Magnetic moments of YNi3B4O12 (R32)

The starting structure is that of YAl3B4O12 (R32), with Al replaced by Ni.

VASP relaxed the atoms and the lattice in PBE+U, with PBE PAW potentials (B, O, Ni_pv, Y_sv), a 520 eV cutoff, Gaussian smearing of 0.05 eV, U = 6.2 eV on Ni d and 4×4×4 k-points along the computed cell's own vectors. r2SCAN was run once at that geometry, with no U, from the same starting spins. The spins are collinear and spin–orbit coupling is left out, so no moment has an orbital part. An atom's moment is the part within a sphere round it, so the atoms' moments needn't add up to the cell's. In a test, such moments on V to Ni lay typically 0.2 to 0.4 μB from measured ordered moments. In a test, a search of spin orders like the one below ended with antiparallel spins for three in four known antiferromagnets, and with parallel ones for seven in eight ferromagnets.

Computing times, on virtual CPUs of a shared server
Method | k-points | Work | Runs | Total CPU time
PBE+U (VASP) | 4×4×4 | 1 cell of 20 atoms, relaxed | 8 | 4 h
r2SCAN (VASP) | 4×4×4 | 1 cell of 20 atoms, fixed geometry | 1 | 30 min
A total includes any relaxation, mostly from another method's geometry, and further runs for band edges, spin states, other properties or references, whose cells and meshes can differ.

In a metal, r2SCAN tends to overstate moments. The PBE+U formation energy is against the pure elements, each relaxed by the same method but with no U on Ni. It includes the fitted corrections of Wang et al. (2021) that the Materials Project uses: −0.687 eV for each O and −2.541 eV for each Ni. In a test on known compounds, such values lay typically 0.05 eV per atom from measured enthalpies, and over 0.18 in one case of ten. It doesn't show whether the crystal is stable against other compounds.

The crystal is trigonal, R32 (No. 155, hexagonal axes), with a = 9.542 Å, c = 7.697 Å. These and the sites are of the conventional cell, and the computed one has 20 atoms.

Element | Site | Position | Spin moment in PBE+U (μB) | Spin moment in r2SCAN (μB)
B | 9e | 0, 0.5563, 1/2 | 0.02 | 0.02
B | 3b | 0, 0, 1/2 | 0.04 | 0.03
O | 18f | 0.1837, 0.2100, 0.1795 | −0.09 | −0.03
O | 9e | 0, 0.1436, 1/2 | −0.20 | −0.09
O | 9e | 0, 0.4114, 1/2 | −0.18 | −0.08
Ni | 9d | 0, 0.4463, 0 | 1.64 | 1.22
Y | 3a | 0, 0, 0 | 0.01 | 0.01

Property | Method and value
Net spin moment of the 20-atom cell | PBE+U gives 3.00 μB, r2SCAN gives 3.00 μB
Formation energy | PBE+U gives −2.268 eV/atom
Volume | PBE+U gives 10.11 Å³ per atom

In PBE+U the state given has parallel spins, and no gap or one of under 0.1 eV. Its spins started with sizes of 3 μB on Ni. The crystal was first relaxed from a start with parallel spins, and one other pattern of signs was then tried at that geometry. The first state is the one given. The other had antiparallel spins that don't cancel, with a net moment of 1.07 μB for this cell, and lay 66 meV per atom of Ni above it. An order that wasn't tried may lie lower. The relaxation kept the symmetry of the atoms and their starting spins. Any distortions of under 0.02 Å were then averaged out.